Relaxed structures: FeAl

Films of FeAl with (110) faces were cut to different thicknesses. Each has the bulk's composition, and bare surfaces. The in-plane lattice was held at the bulk's, and all atoms relaxed.

The (110) surface of FeAl (Pm-3m), 16.3 Å film, spin-polarized, relaxed in PBE (GPAW):
16
Lattice="4.0765 0 0 0 2.8825 0 0 0 27.2249" pbc="T T F"
Al 2.038 0 6.179
Fe 0 1.441 6.587
Fe 2.038 1.441 8.324
Al 0 0 8.63
Al 2.038 0 10.535
Fe 0 1.441 10.574
Al 0 0 12.569
Fe 2.038 1.441 12.623
Fe 0 1.441 14.602
Al 2.038 0 14.656
Al 0 0 16.69
Fe 2.038 1.441 16.651
Al 2.038 0 18.595
Fe 0 1.441 18.901
Fe 2.038 1.441 20.638
Al 0 0 21.046
